Relaxed structures: TaWMoN3

Biaxial strain was applied to TaWMoN3 in the (0001) plane. Positive strain is tensile. The atoms and the rest of the lattice relaxed, so that the only stress is the imposed one.

TaWMoN3 (P3m1), -1% biaxial strain in the (0001) plane, relaxed in PBE (VASP):
{"group": "P3m1", "cell": {"a": 2.878, "c": 8.692}, "sites": [["Mo", "1a", 0, 0, 0.8341], ["N", "1c", "2/3", "1/3", 0.0048], ["N", "1c", "2/3", "1/3", 0.3302], ["N", "1c", "2/3", "1/3", 0.6654], ["Ta", "1a", 0, 0, 0.5007], ["W", "1a", 0, 0, 0.1649]]}

TaWMoN3 (P3m1), +1% biaxial strain in the (0001) plane, relaxed in PBE (VASP):
{"group": "P3m1", "cell": {"a": 2.936, "c": 8.574}, "sites": [["Mo", "1a", 0, 0, 0.8354], ["N", "1c", "2/3", "1/3", 0.0043], ["N", "1c", "2/3", "1/3", 0.3301], ["N", "1c", "2/3", "1/3", 0.6656], ["Ta", "1a", 0, 0, 0.5009], ["W", "1a", 0, 0, 0.1636]]}

TaWMoN3 (P3m1), +2% biaxial strain in the (0001) plane, relaxed in PBE (VASP):
{"group": "P3m1", "cell": {"a": 2.965, "c": 8.526}, "sites": [["Mo", "1a", 0, 0, 0.8359], ["N", "1c", "2/3", "1/3", 0.0042], ["N", "1c", "2/3", "1/3", 0.3303], ["N", "1c", "2/3", "1/3", 0.6654], ["Ta", "1a", 0, 0, 0.501], ["W", "1a", 0, 0, 0.1632]]}

TaWMoN3 (P3m1), +2% biaxial strain in the (0001) plane, other dimensions held, relaxed in PBE (VASP):
{"group": "P3m1", "cell": {"a": 2.965, "c": 8.632}, "sites": [["Mo", "1a", 0, 0, 0.8355], ["N", "1c", "2/3", "1/3", 0.0051], ["N", "1c", "2/3", "1/3", 0.3301], ["N", "1c", "2/3", "1/3", 0.6649], ["Ta", "1a", 0, 0, 0.5009], ["W", "1a", 0, 0, 0.1635]]}
